Cubic Rb2LiIrO6 from first principles

Rb2LiIrO6 was modelled from Rb2NaIrO6 (Fm-3m) by replacing Na by Li.

r2SCAN: meta-GGA DFT (VASP), gave the structure
G0W0@r2SCAN: many-body GW (VASP), at the r2SCAN geometry

Computing times, on virtual CPUs of a shared Intel Xeon server
Method | k-points | One run
r2SCAN (VASP) | 6×6×6 | 3.4 min on 1 CPU
MS0 (VASP) | 6×6×6 | 2.6 min on 1 CPU
HSE06 (VASP) | 3×3×3 | 8.2 min on 6 CPUs
SCAN0 (VASP) | 3×3×3 | 2.6 min on 6 CPUs
G0W0@r2SCAN (VASP) | 4×4×4 | 6.8 min on 16 CPUs
evGW0@PBEsol (VASP) | 2×2×2 | 6.9 min on 2 CPUs
One run is the wall time to compute the 10-atom cell from scratch, at fixed geometry with those k-points, plus any analysis of its bands, orbitals and charges, which differs between methods. Semilocal runs correct the energies, forces and stresses of HSE06 (VASP) for a coarse k-mesh, and a single run's time leaves them out.

A machine-learned potential finds that this structure, once disturbed, distorts and gains at least 6 meV per atom. The G0W0@r2SCAN gap is rough, as its basis and k-mesh aren't fully converged. Spin-orbit coupling is left out of the properties listed below, though the crystal holds Ir. Optical values are for the mean permittivity over polarisations, from direct transitions, broadened by 0.1 eV or more, and lack excitons, local fields and phonons. They have a k-mesh of their own (10×10×10), which can leave them a few per cent off. For G0W0@r2SCAN they come from the transitions of r2SCAN, all moved by the difference between the direct gaps, which can jump by a few tenths of an eV where that gap changes its k-point or its bands. The onset of absorption is not the band gap. In tests on known crystals, it was typically 23% too low in PBEsol and 8% too low in r2SCAN.

The crystal is cubic (Fm-3m). Its primitive cell in fractional coordinates:
a, b, c = 5.802, 5.802, 5.802 Å; α, β, γ = 60°, 60°, 60°
O 0.7265 0.2735 0.2735
O 0.2735 0.7265 0.7265
O 0.2735 0.7265 0.2735
O 0.7265 0.2735 0.7265
O 0.2735 0.2735 0.7265
O 0.7265 0.7265 0.2735
Li 0 0 0
Rb 0.25 0.25 0.25
Rb 0.75 0.75 0.75
Ir 0.5 0.5 0.5

Band gap (eV): r2SCAN gives 0.35, G0W0@r2SCAN gives 1.42
Formation energy (eV/atom): r2SCAN gives −1.118
Volume per atom (Å³): r2SCAN gives 13.81
Onset of strong absorption (10 per μm), in eV: r2SCAN gives 1.26, G0W0@r2SCAN gives 2.24

In r2SCAN the gap is nearly direct; the valence edge is mainly O p; the conduction edge is mainly Ir d and O p. The self-consistent evGW0@PBEsol in the program VASP gives a band gap of 1.52 eV. SCAN0 typically makes a semiconductor's gap 0.7 eV too wide. The hybrid SCAN0 in the program VASP disagrees on the band gap, giving 1.90 eV. The hybrid HSE06 in the program VASP disagrees on the formation energy, giving −0.774 eV/atom.

At 0 K, PBEsol in the program VASP finds no imaginary vibration at the zone centre, though the machine-learned potential SevenNet-0 finds it unstable, with imaginary vibration at the zone centre (down to 178i cm⁻¹).